Relaxed structures: Si3C2Ge

In Si3C2Ge, every Si atom was replaced by Sn or Pb. Each began in the structure of Si3C2Ge, and the atoms and the lattice relaxed within its symmetry.

Si3C2Ge (Pm), relaxed in PBE (Quantum ESPRESSO) (doubtful: the result may have an error that comes from the set-up or the analysis):
{"group": "Pm", "cell": {"a": 6.014, "b": 3.273, "c": 8.232, "beta": 90.03}, "sites": [["C", "1a", 0.6883, 0, 0.3519], ["C", "1a", 0.9791, 0, 0.0033], ["C", "1b", 0.1461, 0.5, 0.3147], ["C", "1b", 0.8552, 0.5, 0.667], ["Ge", "1a", 0.3237, 0, 0.6495], ["Ge", "1b", 0.487, 0.5, 0.0095], ["Si", "1a", 0.3222, 0, 0.3694], ["Si", "1a", 0.7068, 0, 0.1224], ["Si", "1a", 0.9718, 0, 0.7662], ["Si", "1b", 0.115, 0.5, 0.0834], ["Si", "1b", 0.5601, 0.5, 0.7361], ["Si", "1b", 0.8445, 0.5, 0.4266]]}
